Relaxed structures: Sc6RuP2

In Sc6RuP2, every Ru atom was replaced by Cu or Rh. Each began in the structure of Sc6RuP2, and the atoms and the lattice relaxed within its symmetry.

Sc6RuP2 (P-62m), relaxed in LDA (VASP):
{"group": "P-62m", "cell": {"a": 7.074, "c": 3.74}, "sites": [["P", "2d", "1/3", "2/3", 0.5], ["Ru", "1a", 0, 0, 0], ["Sc", "3f", 0, 0.588, 0], ["Sc", "3g", 0, 0.2522, 0.5]]}

Sc6RuP2 (P-62m), relaxed in N12 (VASP):
{"group": "P-62m", "cell": {"a": 7.093, "c": 3.75}, "sites": [["P", "2d", "1/3", "2/3", 0.5], ["Ru", "1a", 0, 0, 0], ["Sc", "3f", 0, 0.5875, 0], ["Sc", "3g", 0, 0.2543, 0.5]]}

Sc6RuP2 (P-62m), relaxed in r2SCAN+D3(BJ)-ATM (our DFT code):
{"group": "P-62m", "cell": {"a": 7.167, "c": 3.84}, "sites": [["P", "2d", "1/3", "2/3", 0.5], ["Ru", "1a", 0, 0, 0], ["Sc", "3f", 0, 0.5901, 0], ["Sc", "3g", 0, 0.2514, 0.5]]}

Sc6RuP2 (P-62m), relaxed in HSE06 (our DFT code):
{"group": "P-62m", "cell": {"a": 7.187, "c": 3.882}, "sites": [["P", "2d", "1/3", "2/3", 0.5], ["Ru", "1a", 0, 0, 0], ["Sc", "3f", 0, 0.5946, 0], ["Sc", "3g", 0, 0.25, 0.5]]}

Sc6RuP2 (P-62m), relaxed in optB88-vdW (SIESTA):
{"group": "P-62m", "cell": {"a": 7.205, "c": 3.839}, "sites": [["P", "2d", "1/3", "2/3", 0.5], ["Ru", "1a", 0, 0, 0], ["Sc", "3f", 0, 0.5899, 0], ["Sc", "3g", 0, 0.2516, 0.5]]}

Sc6CuP2 (P-62m), spin-polarized, relaxed in PBEsol (our DFT code):
{"group": "P-62m", "cell": {"a": 7.212, "c": 3.685}, "sites": [["Cu", "1a", 0, 0, 0], ["P", "2d", "1/3", "2/3", 0.5], ["Sc", "3f", 0, 0.5958, 0], ["Sc", "3g", 0, 0.2652, 0.5]]}

Sc6CuP2 (P-62m), spin-polarized, relaxed in LDA (VASP) (doubtful):
{"group": "P-62m", "cell": {"a": 7.149, "c": 3.628}, "sites": [["Cu", "1a", 0, 0, 0], ["P", "2d", "1/3", "2/3", 0.5], ["Sc", "3f", 0, 0.5954, 0], ["Sc", "3g", 0, 0.266, 0.5]]}

Sc6CuP2 (P-62m), spin-polarized, relaxed in N12 (VASP) (doubtful):
{"group": "P-62m", "cell": {"a": 7.174, "c": 3.64}, "sites": [["Cu", "1a", 0, 0, 0], ["P", "2d", "1/3", "2/3", 0.5], ["Sc", "3f", 0, 0.5944, 0], ["Sc", "3g", 0, 0.2696, 0.5]]}

Sc6CuP2 (P-62m), spin-polarized, relaxed in r2SCAN+D3(BJ)-ATM (our DFT code):
{"group": "P-62m", "cell": {"a": 7.187, "c": 3.811}, "sites": [["Cu", "1a", 0, 0, 0], ["P", "2d", "1/3", "2/3", 0.5], ["Sc", "3f", 0, 0.5859, 0], ["Sc", "3g", 0, 0.2537, 0.5]]}

Sc6CuP2 (P-62m), spin-polarized, relaxed in HSE06 (our DFT code):
{"group": "P-62m", "cell": {"a": 7.213, "c": 3.852}, "sites": [["Cu", "1a", 0, 0, 0], ["P", "2d", "1/3", "2/3", 0.5], ["Sc", "3f", 0, 0.5857, 0], ["Sc", "3g", 0, 0.2541, 0.5]]}

Sc6CuP2 (P-62m), spin-polarized, relaxed in optB88-vdW (SIESTA) (doubtful):
{"group": "P-62m", "cell": {"a": 7.276, "c": 3.723}, "sites": [["Cu", "1a", 0, 0, 0], ["P", "2d", "1/3", "2/3", 0.5], ["Sc", "3f", 0, 0.5969, 0], ["Sc", "3g", 0, 0.2636, 0.5]]}

Sc6RhP2 (P-62m), relaxed in PBEsol (our DFT code):
{"group": "P-62m", "cell": {"a": 7.173, "c": 3.754}, "sites": [["P", "2d", "1/3", "2/3", 0.5], ["Rh", "1a", 0, 0, 0], ["Sc", "3f", 0, 0.5916, 0], ["Sc", "3g", 0, 0.2571, 0.5]]}

Sc6RhP2 (P-62m), relaxed in LDA (VASP):
{"group": "P-62m", "cell": {"a": 7.11, "c": 3.704}, "sites": [["P", "2d", "1/3", "2/3", 0.5], ["Rh", "1a", 0, 0, 0], ["Sc", "3f", 0, 0.5907, 0], ["Sc", "3g", 0, 0.2575, 0.5]]}

Sc6RhP2 (P-62m), relaxed in N12 (VASP):
{"group": "P-62m", "cell": {"a": 7.133, "c": 3.707}, "sites": [["P", "2d", "1/3", "2/3", 0.5], ["Rh", "1a", 0, 0, 0], ["Sc", "3f", 0, 0.5903, 0], ["Sc", "3g", 0, 0.2602, 0.5]]}

Sc6RhP2 (P-62m), relaxed in r2SCAN+D3(BJ)-ATM (our DFT code):
{"group": "P-62m", "cell": {"a": 7.208, "c": 3.798}, "sites": [["P", "2d", "1/3", "2/3", 0.5], ["Rh", "1a", 0, 0, 0], ["Sc", "3f", 0, 0.5943, 0], ["Sc", "3g", 0, 0.2577, 0.5]]}

Sc6RhP2 (P-62m), relaxed in HSE06 (our DFT code):
{"group": "P-62m", "cell": {"a": 7.24, "c": 3.831}, "sites": [["P", "2d", "1/3", "2/3", 0.5], ["Rh", "1a", 0, 0, 0], ["Sc", "3f", 0, 0.6007, 0], ["Sc", "3g", 0, 0.2582, 0.5]]}

Sc6RhP2 (P-62m), relaxed in optB88-vdW (SIESTA):
{"group": "P-62m", "cell": {"a": 7.245, "c": 3.796}, "sites": [["P", "2d", "1/3", "2/3", 0.5], ["Rh", "1a", 0, 0, 0], ["Sc", "3f", 0, 0.5927, 0], ["Sc", "3g", 0, 0.257, 0.5]]}
